Relaxed structures: PdNi3Si4

A uniaxial stress strained PdNi3Si4 along [001]. Positive strain is tensile. Indices refer to the conventional cell of the ordered crystal (Pm). The atoms and the rest of the lattice relaxed, so that the only stress is the imposed one.

PdNi3Si4 (Pm), -2% uniaxial strain along [001], relaxed in PBEsol (VASP):
{"group": "Pm", "cell": {"a": 5.222, "b": 3.43, "c": 5.558, "beta": 90.27}, "sites": [["Ni", "1a", 0.0138, 0, 0.8127], ["Ni", "1a", 0.5066, 0, 0.6936], ["Ni", "1b", 0.9923, 0.5, 0.1831], ["Pd", "1b", 0.4919, 0.5, 0.3161], ["Si", "1a", 0.162, 0, 0.4194], ["Si", "1a", 0.6903, 0, 0.0738], ["Si", "1b", 0.3148, 0.5, 0.9011], ["Si", "1b", 0.8283, 0.5, 0.6002]]}

PdNi3Si4 (Pm), -1% uniaxial strain along [001], relaxed in PBEsol (VASP):
{"group": "Pm", "cell": {"a": 5.214, "b": 3.411, "c": 5.614, "beta": 90.28}, "sites": [["Ni", "1a", 0.0134, 0, 0.8119], ["Ni", "1a", 0.5064, 0, 0.694], ["Ni", "1b", 0.9927, 0.5, 0.1837], ["Pd", "1b", 0.4924, 0.5, 0.3153], ["Si", "1a", 0.1623, 0, 0.4215], ["Si", "1a", 0.6907, 0, 0.0719], ["Si", "1b", 0.3145, 0.5, 0.9031], ["Si", "1b", 0.8275, 0.5, 0.5986]]}

PdNi3Si4 (Pm), +1% uniaxial strain along [001], relaxed in PBEsol (VASP):
{"group": "Pm", "cell": {"a": 5.211, "b": 3.368, "c": 5.728, "beta": 90.3}, "sites": [["Ni", "1a", 0.0126, 0, 0.8103], ["Ni", "1a", 0.5059, 0, 0.6948], ["Ni", "1b", 0.9937, 0.5, 0.1851], ["Pd", "1b", 0.4934, 0.5, 0.3137], ["Si", "1a", 0.1631, 0, 0.4257], ["Si", "1a", 0.6915, 0, 0.0679], ["Si", "1b", 0.3139, 0.5, 0.9074], ["Si", "1b", 0.8258, 0.5, 0.5951]]}

PdNi3Si4 (Pm), +2% uniaxial strain along [001], relaxed in PBEsol (VASP):
{"group": "Pm", "cell": {"a": 5.246, "b": 3.318, "c": 5.784, "beta": 90.31}, "sites": [["Ni", "1a", 0.0122, 0, 0.8101], ["Ni", "1a", 0.5052, 0, 0.695], ["Ni", "1b", 0.9944, 0.5, 0.1857], ["Pd", "1b", 0.494, 0.5, 0.3131], ["Si", "1a", 0.1638, 0, 0.4287], ["Si", "1a", 0.6922, 0, 0.0646], ["Si", "1b", 0.3136, 0.5, 0.9108], ["Si", "1b", 0.8247, 0.5, 0.592]]}

PdNi3Si4 (Pm), +2% uniaxial strain along [001], other dimensions held, relaxed in PBEsol (VASP):
{"group": "Pm", "cell": {"a": 5.207, "b": 3.393, "c": 5.784, "beta": 90.29}, "sites": [["Ni", "1a", 0.0118, 0, 0.8086], ["Ni", "1a", 0.5055, 0, 0.6959], ["Ni", "1b", 0.9943, 0.5, 0.1862], ["Pd", "1b", 0.4941, 0.5, 0.3127], ["Si", "1a", 0.1641, 0, 0.426], ["Si", "1a", 0.6924, 0, 0.0681], ["Si", "1b", 0.313, 0.5, 0.9076], ["Si", "1b", 0.8249, 0.5, 0.5949]]}
